Crystal record: SbCoO2S (Pmm2)

SbCoO2S was modelled from BiCoO2S (Pmm2; itself made from BiCoO3 by substitution) by replacing Bi by Sb.

Method
rev-vdW-DF2: plane-wave DFT (VASP), gave the structure

Computing times, on virtual CPUs of a shared server
Method | k-points | One run
rev-vdW-DF2 (VASP) | 10×8×7 | 3.3 min on 2 CPUs
One run is the wall time to compute the 5-atom cell from scratch, at fixed geometry with those k-points, plus any analysis of its bands, orbitals and charges, which differs between methods.

A machine-learned potential finds that this structure, once disturbed, distorts and gains at least 375 meV per atom. The density of states is a broadened average over interpolated bands, and can be 20% or more from the value at the Fermi level itself. The formation energy's elemental references include the S8 molecule. Bulk SbCoO2S was computed with parallel spins. At its relaxed geometry under rev-vdW-DF2, one antiparallel start ends about 115 meV per magnetic atom lower, so the moment, gap and stability given are not the ground state's.

Structure
data_SbCoO2S
_symmetry_space_group_name_H-M 'Pmm2'
_symmetry_Int_Tables_number 25
_cell_length_a 3.549
_cell_length_b 4.202
_cell_length_c 4.871
_cell_angle_alpha 90
_cell_angle_beta 90
_cell_angle_gamma 90
loop_
_atom_site_label
_atom_site_fract_x
_atom_site_fract_y
_atom_site_fract_z
O1 0.5 0.5 0.2076
O2 0 0.5 0.7808
S1 0.5 0 0.6499
Co1 0.5 0.5 0.5715
Sb1 0 0 0.0188

Properties
Property | rev-vdW-DF2
Formation energy (eV/atom) | −0.611
Spin moment per atom (μB) | 0.46
Volume per atom (Å³) | 14.53
Density of states at E_F (states/eV per atom) | 0.41

It has no band gap in rev-vdW-DF2, and the states at the Fermi level are mainly Co d and O p.